Relaxed structures: Pt3AuZn4

Films of Pt3AuZn4 with (110) faces were cut to different thicknesses. Each has the bulk's composition, and bare surfaces. The in-plane lattice was held at the bulk's, and all atoms relaxed.

The (110) surface of Pt3AuZn4 (P4/mmm), 4.0 Å film, relaxed in r2SCAN:
16
Lattice="14.1184 0 0 0 4.0586 0 0 0 15.0133" pbc="T T F"
Zn 1.591 0 6.256
Zn 12.527 0 6.256
Zn 4.945 0 6.502
Zn 9.173 0 6.502
Pt 0 2.029 6.544
Pt 3.193 2.029 6.579
Au 7.059 2.029 6.571
Pt 10.925 2.029 6.579
Pt 3.193 0 8.434
Au 7.059 0 8.443
Pt 10.925 0 8.434
Pt 0 0 8.469
Zn 4.945 2.029 8.511
Zn 9.173 2.029 8.511
Zn 1.591 2.029 8.757
Zn 12.527 2.029 8.757

The (110) surface of Pt3AuZn4 (P4/mmm), 4.0 Å film, relaxed in PBEsol:
16
Lattice="14.1228 0 0 0 4.0266 0 0 0 15.0133" pbc="T T F"
Zn 1.602 0 6.267
Zn 12.521 0 6.267
Zn 4.993 0 6.508
Zn 9.13 0 6.508
Pt 0 2.013 6.561
Pt 3.216 2.013 6.595
Au 7.061 2.013 6.576
Pt 10.907 2.013 6.595
Pt 3.216 0 8.418
Au 7.061 0 8.438
Pt 10.907 0 8.418
Pt 0 0 8.452
Zn 4.993 2.013 8.505
Zn 9.13 2.013 8.505
Zn 1.602 2.013 8.747
Zn 12.521 2.013 8.747

The (110) surface of Pt3AuZn4 (P4/mmm), 6.0 Å film, relaxed in r2SCAN:
24
Lattice="14.1184 0 0 0 4.0586 0 0 0 17.0265" pbc="T T F"
Zn 5.162 0 6.343
Zn 8.957 0 6.343
Zn 1.751 0 6.439
Zn 12.368 0 6.439
Au 7.059 2.029 6.464
Pt 0 2.029 6.629
Pt 3.524 2.029 6.609
Pt 10.594 2.029 6.609
Pt 0 0 8.513
Pt 3.518 0 8.513
Au 7.059 0 8.513
Pt 10.6 0 8.513
Zn 1.766 2.029 8.513
Zn 5.243 2.029 8.513
Zn 8.876 2.029 8.513
Zn 12.352 2.029 8.513
Pt 0 2.029 10.398
Pt 3.524 2.029 10.418
Pt 10.594 2.029 10.418
Zn 1.751 0 10.588
Zn 12.368 0 10.588
Au 7.059 2.029 10.563
Zn 5.162 0 10.684
Zn 8.957 0 10.684

The (110) surface of Pt3AuZn4 (P4/mmm), 6.0 Å film, relaxed in PBEsol:
24
Lattice="14.1228 0 0 0 4.0266 0 0 0 17.0265" pbc="T T F"
Zn 1.751 0 6.445
Zn 5.178 0 6.365
Zn 8.945 0 6.365
Zn 12.372 0 6.445
Au 7.061 2.013 6.492
Pt 0 2.013 6.64
Pt 3.522 2.013 6.624
Pt 10.6 2.013 6.624
Pt 0 0 8.513
Pt 3.518 0 8.513
Au 7.061 0 8.513
Pt 10.605 0 8.513
Zn 1.764 2.013 8.513
Zn 5.251 2.013 8.513
Zn 8.872 2.013 8.513
Zn 12.359 2.013 8.513
Pt 0 2.013 10.386
Pt 3.522 2.013 10.403
Pt 10.6 2.013 10.403
Au 7.061 2.013 10.534
Zn 1.751 0 10.581
Zn 12.372 0 10.581
Zn 5.178 0 10.662
Zn 8.945 0 10.662

The (110) surface of Pt3AuZn4 (P4/mmm), 8.1 Å film, relaxed in r2SCAN:
32
Lattice="14.1184 0 0 0 4.0586 0 0 0 19.0398" pbc="T T F"
Zn 1.731 0 6.419
Zn 5.139 0 6.352
Zn 8.979 0 6.352
Zn 12.387 0 6.419
Au 7.059 2.029 6.462
Pt 0 2.029 6.61
Pt 3.472 2.029 6.594
Pt 10.646 2.029 6.594
Pt 0 0 8.524
Pt 3.495 0 8.531
Au 7.059 0 8.512
Pt 10.623 0 8.531
Zn 1.74 2.029 8.524
Zn 5.198 2.029 8.477
Zn 8.92 2.029 8.477
Zn 12.379 2.029 8.524
Zn 1.74 0 10.516
Zn 12.379 0 10.516
Pt 0 2.029 10.516
Pt 3.495 2.029 10.509
Au 7.059 2.029 10.528
Pt 10.623 2.029 10.509
Zn 5.198 0 10.563
Zn 8.92 0 10.563
Pt 0 0 12.43
Pt 3.472 0 12.445
Pt 10.646 0 12.445
Au 7.059 0 12.578
Zn 1.731 2.029 12.621
Zn 12.387 2.029 12.621
Zn 5.139 2.029 12.687
Zn 8.979 2.029 12.687

The (110) surface of Pt3AuZn4 (P4/mmm), 8.1 Å film, relaxed in PBEsol:
32
Lattice="14.1228 0 0 0 4.0266 0 0 0 19.0398" pbc="T T F"
Zn 1.732 0 6.432
Zn 5.154 0 6.38
Zn 8.969 0 6.38
Zn 12.39 0 6.432
Au 7.061 2.013 6.502
Pt 0 2.013 6.624
Pt 3.472 2.013 6.614
Pt 10.65 2.013 6.614
Pt 0 0 8.528
Pt 3.492 0 8.536
Au 7.061 0 8.523
Pt 10.631 0 8.536
Zn 1.738 2.013 8.531
Zn 5.203 2.013 8.489
Zn 8.92 2.013 8.489
Zn 12.385 2.013 8.531
Zn 1.738 0 10.509
Zn 12.385 0 10.509
Pt 0 2.013 10.512
Pt 3.492 2.013 10.504
Au 7.061 2.013 10.517
Pt 10.631 2.013 10.504
Zn 5.203 0 10.551
Zn 8.92 0 10.551
Pt 0 0 12.416
Pt 3.472 0 12.426
Pt 10.65 0 12.426
Au 7.061 0 12.538
Zn 1.732 2.013 12.608
Zn 12.39 2.013 12.608
Zn 5.154 2.013 12.66
Zn 8.969 2.013 12.66

The (110) surface of Pt3AuZn4 (P4/mmm), 10.1 Å film, relaxed in r2SCAN:
40
Lattice="14.1184 0 0 0 4.0586 0 0 0 21.0531" pbc="T T F"
Zn 5.147 0 6.347
Zn 8.971 0 6.347
Zn 1.729 0 6.409
Zn 12.389 0 6.409
Au 7.059 2.029 6.453
Pt 0 2.029 6.608
Pt 3.478 2.029 6.587
Pt 10.64 2.029 6.587
Pt 0 0 8.519
Pt 3.479 0 8.514
Au 7.059 0 8.496
Pt 10.64 0 8.514
Zn 1.741 2.029 8.522
Zn 5.196 2.029 8.473
Zn 8.922 2.029 8.473
Zn 12.377 2.029 8.522
Zn 1.734 0 10.527
Zn 5.159 0 10.527
Zn 8.959 0 10.527
Zn 12.384 0 10.527
Pt 0 2.029 10.527
Pt 3.493 2.029 10.527
Au 7.059 2.029 10.527
Pt 10.626 2.029 10.527
Pt 0 0 12.534
Pt 3.479 0 12.539
Pt 10.64 0 12.539
Zn 1.741 2.029 12.531
Zn 12.377 2.029 12.531
Au 7.059 0 12.557
Zn 5.196 2.029 12.58
Zn 8.922 2.029 12.58
Pt 0 2.029 14.446
Pt 3.478 2.029 14.466
Pt 10.64 2.029 14.466
Zn 1.729 0 14.644
Zn 12.389 0 14.644
Au 7.059 2.029 14.6
Zn 5.147 0 14.706
Zn 8.971 0 14.706

The (110) surface of Pt3AuZn4 (P4/mmm), 10.1 Å film, relaxed in PBEsol:
40
Lattice="14.1228 0 0 0 4.0266 0 0 0 21.0531" pbc="T T F"
Zn 1.732 0 6.43
Zn 5.161 0 6.38
Zn 8.961 0 6.38
Zn 12.391 0 6.43
Au 7.061 2.013 6.507
Pt 0 2.013 6.63
Pt 3.479 2.013 6.613
Pt 10.644 2.013 6.613
Pt 0 0 8.529
Pt 3.478 0 8.526
Au 7.061 0 8.523
Pt 10.645 0 8.526
Zn 1.74 2.013 8.535
Zn 5.201 2.013 8.492
Zn 8.922 2.013 8.492
Zn 12.382 2.013 8.535
Zn 1.733 0 10.527
Zn 5.165 0 10.527
Zn 8.958 0 10.527
Zn 12.389 0 10.527
Pt 0 2.013 10.527
Pt 3.488 2.013 10.527
Au 7.061 2.013 10.527
Pt 10.634 2.013 10.527
Pt 0 0 12.525
Pt 3.478 0 12.527
Au 7.061 0 12.53
Pt 10.645 0 12.527
Zn 1.74 2.013 12.518
Zn 12.382 2.013 12.518
Zn 5.201 2.013 12.561
Zn 8.922 2.013 12.561
Pt 0 2.013 14.423
Pt 3.479 2.013 14.44
Pt 10.644 2.013 14.44
Au 7.061 2.013 14.546
Zn 1.732 0 14.624
Zn 12.391 0 14.624
Zn 5.161 0 14.673
Zn 8.961 0 14.673
